Relaxed structures: NaTlO

Biaxial strain was applied to NaTlO in the (0001) plane. Positive strain is tensile. The atoms and the rest of the lattice relaxed, so that the only stress is the imposed one.

NaTlO (P63mc), unstable to distortion according to a learned potential, relaxed in PBEsol (VASP):
{"group": "P6_3mc", "cell": {"a": 3.467, "c": 11.406}, "sites": [["Na", "2b", "1/3", "2/3", 0.3927], ["O", "2a", 0, 0, 0.4915], ["Tl", "2b", "1/3", "2/3", 0.1158]]}

NaTlO (P63mc), unstable to distortion according to a learned potential, relaxed in r2SCAN (VASP):
{"group": "P6_3mc", "cell": {"a": 3.485, "c": 11.405}, "sites": [["Na", "2b", "1/3", "2/3", 0.394], ["O", "2a", 0, 0, 0.4904], ["Tl", "2b", "1/3", "2/3", 0.1157]]}

NaTlO (P63mc), -0.5% biaxial strain in the (0001) plane, relaxed in PBEsol (VASP):
{"group": "P6_3mc", "cell": {"a": 3.45, "c": 11.423}, "sites": [["Na", "2b", "1/3", "2/3", 0.3923], ["O", "2a", 0, 0, 0.4916], ["Tl", "2b", "1/3", "2/3", 0.1161]]}

NaTlO (P63mc), -0.5% biaxial strain in the (0001) plane, relaxed in r2SCAN (VASP):
{"group": "P6_3mc", "cell": {"a": 3.468, "c": 11.421}, "sites": [["Na", "2b", "1/3", "2/3", 0.3936], ["O", "2a", 0, 0, 0.4904], ["Tl", "2b", "1/3", "2/3", 0.116]]}

NaTlO (P63mc), +0.5% biaxial strain in the (0001) plane, relaxed in PBEsol (VASP):
{"group": "P6_3mc", "cell": {"a": 3.485, "c": 11.391}, "sites": [["Na", "2b", "1/3", "2/3", 0.3932], ["O", "2a", 0, 0, 0.4914], ["Tl", "2b", "1/3", "2/3", 0.1154]]}

NaTlO (P63mc), +0.5% biaxial strain in the (0001) plane, relaxed in r2SCAN (VASP):
{"group": "P6_3mc", "cell": {"a": 3.503, "c": 11.388}, "sites": [["Na", "2b", "1/3", "2/3", 0.3944], ["O", "2a", 0, 0, 0.4903], ["Tl", "2b", "1/3", "2/3", 0.1153]]}

NaTlO (P63mc), +1% biaxial strain in the (0001) plane, relaxed in PBEsol (VASP):
{"group": "P6_3mc", "cell": {"a": 3.502, "c": 11.376}, "sites": [["Na", "2b", "1/3", "2/3", 0.3936], ["O", "2a", 0, 0, 0.4913], ["Tl", "2b", "1/3", "2/3", 0.1151]]}

NaTlO (P63mc), +1% biaxial strain in the (0001) plane, relaxed in r2SCAN (VASP):
{"group": "P6_3mc", "cell": {"a": 3.52, "c": 11.389}, "sites": [["Na", "2b", "1/3", "2/3", 0.3951], ["O", "2a", 0, 0, 0.4901], ["Tl", "2b", "1/3", "2/3", 0.1148]]}

NaTlO (P63mc), +1% biaxial strain in the (0001) plane, other dimensions held, relaxed in PBEsol (VASP):
{"group": "P6_3mc", "cell": {"a": 3.502, "c": 11.406}, "sites": [["Na", "2b", "1/3", "2/3", 0.3938], ["O", "2a", 0, 0, 0.4913], ["Tl", "2b", "1/3", "2/3", 0.1149]]}

NaTlO (P63mc), +1% biaxial strain in the (0001) plane, other dimensions held, relaxed in r2SCAN (VASP):
{"group": "P6_3mc", "cell": {"a": 3.52, "c": 11.403}, "sites": [["Na", "2b", "1/3", "2/3", 0.3952], ["O", "2a", 0, 0, 0.4901], ["Tl", "2b", "1/3", "2/3", 0.1147]]}
